Relaxed structures: Al3InAs4

In Al3InAs4, every Al atom was replaced by B or Ga. Each began in the structure of Al3InAs4, and the atoms and the lattice relaxed within its symmetry.

Al3InAs4 (P-43m), relaxed in MS2 (GPAW):
{"group": "P-43m", "cell": {"a": 5.777}, "sites": [["Al", "3d", 0, 0, 0.5], ["As", "4e", 0.24, 0.24, 0.24], ["In", "1b", 0.5, 0.5, 0.5]]}

InB3As4 (P-43m), relaxed in r2SCAN (VASP):
{"group": "P-43m", "cell": {"a": 5.158}, "sites": [["As", "4e", 0.2266, 0.2266, 0.2266], ["B", "3d", 0, 0, 0.5], ["In", "1b", 0.5, 0.5, 0.5]]}

InB3As4 (P-43m), relaxed in PBE (ABINIT):
{"group": "P-43m", "cell": {"a": 5.189}, "sites": [["As", "4e", 0.2256, 0.2256, 0.2256], ["B", "3d", 0, 0, 0.5], ["In", "1b", 0.5, 0.5, 0.5]]}

InB3As4 (P-43m), relaxed in MS2 (GPAW):
{"group": "P-43m", "cell": {"a": 5.132}, "sites": [["As", "4e", 0.2262, 0.2262, 0.2262], ["B", "3d", 0, 0, 0.5], ["In", "1b", 0.5, 0.5, 0.5]]}

InGa3As4 (P-43m), held on the lattice of Al3InAs4, relaxed in r2SCAN (VASP):
{"group": "P-43m", "cell": {"a": 5.779}, "sites": [["As", "4e", 0.2405, 0.2405, 0.2405], ["Ga", "3d", 0, 0, 0.5], ["In", "1b", 0.5, 0.5, 0.5]]}

InGa3As4 (P-43m), held on the lattice of Al3InAs4, relaxed in PBE (ABINIT):
{"group": "P-43m", "cell": {"a": 5.836}, "sites": [["As", "4e", 0.2406, 0.2406, 0.2406], ["Ga", "3d", 0, 0, 0.5], ["In", "1b", 0.5, 0.5, 0.5]]}
